Relaxed structures: PtNi3

Hydrostatic pressure was applied to PtNi3. The atoms and the lattice relaxed at each pressure.

PtNi3 (P2/m), spin-polarized, unstable to distortion according to a learned potential, relaxed in revTPSS (VASP):
{"group": "P2/m", "cell": {"a": 2.549, "b": 4.244, "c": 4.395, "beta": 92.43}, "sites": [["Ni", "1f", 0, 0.5, 0.5], ["Ni", "2m", 0.2259, 0, 0.2598], ["Pt", "1e", 0.5, 0.5, 0]]}

PtNi3 (P2/m), at 4 GPa, spin-polarized, relaxed in PBE (VASP):
{"group": "P2/m", "cell": {"a": 2.575, "b": 4.29, "c": 4.423, "beta": 92.15}, "sites": [["Ni", "1f", 0, 0.5, 0.5], ["Ni", "2m", 0.2288, 0, 0.2594], ["Pt", "1e", 0.5, 0.5, 0]]}

PtNi3 (P2/m), at 8 GPa, spin-polarized, relaxed in PBE (VASP):
{"group": "P2/m", "cell": {"a": 2.56, "b": 4.259, "c": 4.403, "beta": 92.34}, "sites": [["Ni", "1f", 0, 0.5, 0.5], ["Ni", "2m", 0.2275, 0, 0.2596], ["Pt", "1e", 0.5, 0.5, 0]]}

PtNi3 (P2/m), at 12 GPa, spin-polarized, relaxed in PBE (VASP):
{"group": "P2/m", "cell": {"a": 2.546, "b": 4.23, "c": 4.384, "beta": 92.51}, "sites": [["Ni", "1f", 0, 0.5, 0.5], ["Ni", "2m", 0.2263, 0, 0.2599], ["Pt", "1e", 0.5, 0.5, 0]]}

PtNi3 (P2/m), at 12 GPa, spin-polarized, relaxed in revTPSS (VASP):
{"group": "P2/m", "cell": {"a": 2.511, "b": 4.163, "c": 4.344, "beta": 92.92}, "sites": [["Ni", "1f", 0, 0.5, 0.5], ["Ni", "2m", 0.2225, 0, 0.2604], ["Pt", "1e", 0.5, 0.5, 0]]}
